Relaxed structures: Cs2MoOF5

Films of Cs2MoOF5 with (100) faces were cut to different thicknesses. Each has the bulk's composition, and bare surfaces. Indices refer to the conventional cell of the ordered crystal (I4mm). On the cubic axes of the simpler crystal in which O and F aren't told apart, (100) is of the type {110}. The in-plane lattice was held at the bulk's, and all atoms relaxed.

Cs2MoOF5 (I4mm), spin-polarized, relaxed in PBEsol:
{"group": "I4mm", "cell": {"a": 6.44, "c": 9.043}, "sites": [["Cs", "4b", 0, 0.5, 0.4992], ["F", "2a", 0, 0, 0.5379], ["F", "8c", 0.2141, 0.2141, 0.7372], ["Mo", "2a", 0, 0, 0.7598], ["O", "2a", 0, 0, 0.9489]]}

Cs2MoOF5 (I4mm), spin-polarized, relaxed in r2SCAN:
{"group": "I4mm", "cell": {"a": 6.485, "c": 9.047}, "sites": [["Cs", "4b", 0, 0.5, 0.4982], ["F", "2a", 0, 0, 0.538], ["F", "8c", 0.2131, 0.2131, 0.7377], ["Mo", "2a", 0, 0, 0.7603], ["O", "2a", 0, 0, 0.9486]]}

The (100) surface of Cs2MoOF5 (I4mm), 6.4 Å film, spin-polarized, relaxed in HSE06:
18
Lattice="6.5888 0 0 0 9.2532 0 0 0 18.9774" pbc="T T F"
F 1.866 7.06 6.654
F 4.722 7.06 6.654
Cs 0 9.139 7.838
Mo 3.294 6.84 7.946
Cs 0 4.825 8.02
O 3.294 5.155 8.017
F 3.294 8.849 8.078
F 1.905 7.024 9.348
F 4.683 7.024 9.348
F 1.389 2.398 9.63
F 5.2 2.398 9.63
F 0 4.222 10.9
Cs 3.294 0.198 10.957
O 0 0.529 10.96
Mo 0 2.213 11.032
Cs 3.294 4.512 11.14
F 1.428 2.434 12.324
F 5.161 2.434 12.324

The (100) surface of Cs2MoOF5 (I4mm), 6.4 Å film, spin-polarized, relaxed in PBEsol:
18
Lattice="6.4397 0 0 0 9.0427 0 0 0 18.9774" pbc="T T F"
F 1.791 6.902 6.653
F 4.649 6.902 6.653
Mo 3.22 6.684 7.946
Cs 0 8.947 7.902
Cs 0 4.708 8.038
O 3.22 4.977 8.028
F 3.22 8.69 8.083
F 1.826 6.867 9.353
F 4.613 6.867 9.353
F 1.393 2.346 9.624
F 5.046 2.346 9.624
Cs 3.22 0.187 10.939
O 0 0.456 10.949
F 0 4.168 10.895
Mo 0 2.162 11.032
Cs 3.22 4.425 11.075
F 1.429 2.381 12.325
F 5.01 2.381 12.325

The (100) surface of Cs2MoOF5 (I4mm), 6.4 Å film, spin-polarized, relaxed in r2SCAN:
18
Lattice="6.4853 0 0 0 9.0439 0 0 0 18.9774" pbc="T T F"
F 1.81 6.903 6.624
F 4.675 6.903 6.624
Mo 3.243 6.681 7.918
Cs 0 8.976 7.871
Cs 0 4.687 8.014
O 3.243 4.981 7.999
F 3.243 8.692 8.061
F 1.846 6.865 9.33
F 4.64 6.865 9.33
F 1.397 2.343 9.648
F 5.088 2.343 9.648
F 0 4.17 10.917
Cs 3.243 0.165 10.963
O 0 0.459 10.979
Mo 0 2.159 11.06
Cs 3.243 4.454 11.106
F 1.432 2.381 12.354
F 5.053 2.381 12.354

The (100) surface of Cs2MoOF5 (I4mm), 9.7 Å film, spin-polarized, relaxed in HSE06:
27
Lattice="6.5888 0 0 0 9.2532 0 0 0 22.1973" pbc="T T F"
F 1.868 7.119 6.533
F 4.72 7.119 6.533
Mo 3.294 6.847 7.81
Cs 0 9.121 7.842
O 3.294 5.161 7.85
Cs 0 4.839 8.049
F 3.294 8.838 8.063
F 1.883 6.968 9.208
F 4.706 6.968 9.208
F 1.358 2.445 9.71
F 5.231 2.445 9.71
O 0 0.535 11.099
Mo 0 2.221 11.099
F 0 4.245 11.099
Cs 3.294 4.641 11.099
Cs 3.294 9.159 11.099
F 1.358 2.445 12.487
F 5.231 2.445 12.487
F 1.883 6.968 12.989
F 4.706 6.968 12.989
Cs 0 4.839 14.149
F 3.294 8.838 14.135
O 3.294 5.161 14.347
Mo 3.294 6.847 14.387
Cs 0 9.121 14.356
F 1.868 7.119 15.665
F 4.72 7.119 15.665

The (100) surface of Cs2MoOF5 (I4mm), 9.7 Å film, spin-polarized, relaxed in PBEsol:
27
Lattice="6.4397 0 0 0 9.0427 0 0 0 22.1973" pbc="T T F"
F 1.79 6.941 6.589
F 4.649 6.941 6.589
O 3.22 4.983 7.943
Mo 3.22 6.69 7.871
Cs 0 8.929 7.933
Cs 0 4.727 8.091
F 3.22 8.681 8.098
F 1.804 6.831 9.271
F 4.636 6.831 9.271
F 1.359 2.384 9.704
F 5.081 2.384 9.704
O 0 0.457 11.099
Mo 0 2.165 11.099
F 0 4.186 11.099
Cs 3.22 4.56 11.099
Cs 3.22 8.97 11.099
F 1.359 2.384 12.493
F 5.081 2.384 12.493
F 1.804 6.831 12.927
F 4.636 6.831 12.927
Cs 0 4.727 14.106
F 3.22 8.681 14.1
O 3.22 4.983 14.254
Mo 3.22 6.69 14.326
Cs 0 8.929 14.264
F 1.79 6.941 15.609
F 4.649 6.941 15.609

The (100) surface of Cs2MoOF5 (I4mm), 9.7 Å film, spin-polarized, relaxed in r2SCAN:
27
Lattice="6.4853 0 0 0 9.0439 0 0 0 22.1973" pbc="T T F"
F 1.809 6.939 6.556
F 4.676 6.939 6.556
Mo 3.243 6.69 7.841
O 3.243 4.989 7.91
Cs 0 8.961 7.885
Cs 0 4.712 8.048
F 3.243 8.688 8.057
F 1.827 6.837 9.245
F 4.658 6.837 9.245
F 1.365 2.372 9.703
F 5.121 2.372 9.703
O 0 0.452 11.099
Mo 0 2.153 11.099
F 0 4.177 11.099
Cs 3.243 4.567 11.099
Cs 3.243 8.983 11.099
F 1.365 2.372 12.495
F 5.121 2.372 12.495
F 1.827 6.837 12.952
F 4.658 6.837 12.952
Cs 0 4.712 14.15
F 3.243 8.688 14.14
O 3.243 4.989 14.287
Cs 0 8.961 14.312
Mo 3.243 6.69 14.357
F 1.809 6.939 15.642
F 4.676 6.939 15.642

The (100) surface of Cs2MoOF5 (I4mm), 12.9 Å film, spin-polarized, relaxed in HSE06:
36
Lattice="6.5888 0 0 0 9.2532 0 0 0 25.4172" pbc="T T F"
F 1.87 7.125 6.53
F 4.719 7.125 6.53
O 3.294 5.17 7.848
Mo 3.294 6.855 7.813
Cs 0 9.138 7.778
Cs 0 4.865 7.999
F 3.294 8.847 8.062
F 1.887 6.977 9.212
F 4.702 6.977 9.212
F 1.358 2.464 9.599
F 5.231 2.464 9.599
O 0 0.528 10.959
Mo 0 2.214 10.982
F 0 4.229 11.041
Cs 3.294 4.622 11.081
Cs 3.294 9.18 11.095
F 1.378 2.393 12.361
F 5.211 2.393 12.361
F 1.917 7.02 13.057
F 4.672 7.02 13.057
Cs 0 4.554 14.322
Cs 0 9.249 14.336
Mo 3.294 6.84 14.435
F 3.294 8.856 14.376
O 3.294 5.154 14.458
F 1.936 7.091 15.818
F 4.653 7.091 15.818
F 1.408 2.35 16.206
F 5.181 2.35 16.206
Cs 3.294 0.238 17.418
F 0 4.22 17.355
O 0 0.543 17.569
Mo 0 2.229 17.604
Cs 3.294 4.511 17.639
F 1.424 2.499 18.887
F 5.165 2.499 18.887

The (100) surface of Cs2MoOF5 (I4mm), 12.9 Å film, spin-polarized, relaxed in PBEsol:
36
Lattice="6.4397 0 0 0 9.0427 0 0 0 25.4172" pbc="T T F"
F 1.793 6.948 6.614
F 4.647 6.948 6.614
Mo 3.22 6.698 7.902
Cs 0 8.94 7.914
O 3.22 4.991 7.97
Cs 0 4.745 8.077
F 3.22 8.69 8.127
F 1.807 6.839 9.302
F 4.632 6.839 9.302
F 1.36 2.392 9.644
F 5.079 2.392 9.644
O 0 0.45 11.028
Mo 0 2.159 11.034
F 0 4.172 11.075
Cs 3.22 4.541 11.109
Cs 3.22 8.996 11.125
F 1.38 2.349 12.414
F 5.06 2.349 12.414
F 1.84 6.87 13.003
F 4.6 6.87 13.003
Cs 0 0.02 14.308
Cs 0 4.475 14.292
F 3.22 8.694 14.343
O 3.22 4.971 14.389
Mo 3.22 6.68 14.384
F 1.86 6.914 15.774
F 4.58 6.914 15.774
F 1.412 2.318 16.115
F 5.027 2.318 16.115
Cs 3.22 0.224 17.34
F 0 4.168 17.29
O 0 0.47 17.448
Mo 0 2.177 17.515
Cs 3.22 4.419 17.503
F 1.427 2.426 18.804
F 5.013 2.426 18.804

The (100) surface of Cs2MoOF5 (I4mm), 12.9 Å film, spin-polarized, relaxed in r2SCAN:
36
Lattice="6.4853 0 0 0 9.0439 0 0 0 25.4172" pbc="T T F"
F 1.812 6.943 6.565
F 4.673 6.943 6.565
O 3.243 4.998 7.926
Mo 3.243 6.699 7.856
Cs 0 8.972 7.85
Cs 0 4.731 8.029
F 3.243 8.698 8.067
F 1.83 6.849 9.26
F 4.656 6.849 9.26
F 1.367 2.382 9.639
F 5.118 2.382 9.639
O 0 0.448 11.022
Mo 0 2.15 11.031
F 0 4.168 11.065
Cs 3.243 4.547 11.099
Cs 3.243 9.007 11.105
F 1.382 2.343 12.414
F 5.103 2.343 12.414
F 1.861 6.864 13.003
F 4.625 6.864 13.003
Cs 0 0.025 14.318
Cs 0 4.485 14.312
O 3.243 4.969 14.395
Mo 3.243 6.672 14.386
F 3.243 8.69 14.352
F 1.876 6.903 15.778
F 4.61 6.903 15.778
F 1.413 2.327 16.158
F 5.072 2.327 16.158
Cs 3.243 0.209 17.389
F 0 4.176 17.351
O 0 0.476 17.491
Mo 0 2.177 17.561
Cs 3.243 4.45 17.567
F 1.431 2.421 18.852
F 5.054 2.421 18.852
